CoIn4 (Pm-3m)

The starting structure is a calculated one from the Alexandria database (agm006186855).

How was it computed?
We optimised the atoms and lattice with plane-wave r2SCAN in our DFT code, keeping the symmetry. For comparison we relaxed it with PBEsol (our DFT code).

Computing times, on virtual CPUs of a shared AMD EPYC server
Method | k-points | One run
r2SCAN (our DFT code) | 8×8×8 | 23 s on 1 CPU
PBEsol (our DFT code) | 8×8×8 | 22 s on 1 CPU
SCAN (VASP) | 8×8×8 | not given
HSE06 (our DFT code) | 7×7×7 | 35 s on 4 CPUs
HISS+SOC (our DFT code) | 7×7×7 | 2.5 min on 16 CPUs
PBEsol+DMFT (w2dynamics) | 12×12×12 | not given
One run is the wall time to compute the 5-atom cell from scratch, at fixed geometry with those k-points, plus any analysis of its bands, orbitals and charges, which differs between methods. DMFT's k-points and times are for primitive cells, which can have fewer atoms, and one run covers its bands and all the iterations of its loop.

The properties listed below are for a state with no moment on Co. The plasma energy is the unscreened one, from the bands' slopes on the Fermi surface, which was sampled on a fine grid of its own, and not on the k-mesh. It is not the plasmon's energy, which is shifted by transitions between bands. Among metals that have been measured, Drude fits to optical data mostly come within 10% of such values for simple and noble metals. They are up to about 40% lower for transition metals and their compounds, and lower still for strongly correlated ones. The product ρλ of resistivity and mean free path follows from the Fermi surface alone, which was sampled on a fine grid of its own, and not on the k-mesh. It assumes one mean free path λ for all electrons, and gives neither ρ nor λ by itself. The smaller it is, the less resistivity a thin film's or wire's surfaces add. As a guide to real films it is rough: among metals that have been measured, fits to resistivity against thickness match it for some, and are larger for most, at times tenfold.

What does the calculation predict?
Property | Method and value
Formation energy (eV/atom) | r2SCAN gives 0.086, PBEsol gives 0.063
Volume per atom (Å³) | r2SCAN gives 24.31, PBEsol gives 23.76
Drude plasma energy (mean over directions), in eV | r2SCAN gives 4.48, PBEsol gives 4.54
Resistivity times mean free path, ρλ (mean over directions), in 10⁻¹⁶ Ω m² | r2SCAN gives 16.7, PBEsol gives 15.9

It has no band gap in r2SCAN, and the states at the Fermi level are mainly In p and Co d. It has none in HSE06 or HISS+SOC either. r2SCAN-L in the program VASP has no result, as it failed a test of convergence. Dynamical mean-field theory (PBEsol+DMFT in w2dynamics; U = 7.3 eV and J = 0.88 eV on Co d) describes the paramagnet at 600 K. Such results depend on U and J. The paramagnet is a Fermi liquid. It has a mass enhancement of 1.2 and no large unscreened d moment.

What is known of its stability?
At 0 K, PBEsol finds no imaginary vibration in a supercell of 135 atoms. In r2SCAN it is unstable against its elements.

Where are the atoms?
The crystal is cubic (Pm-3m). Its primitive cell in extended XYZ format, in Å:
5
Lattice="4.9535 0 0 0 4.9535 0 0 0 4.9535" pbc="T T T"
Co 0 0 0
In 2.477 2.477 2.477
In 2.477 0 0
In 0 2.477 0
In 0 0 2.477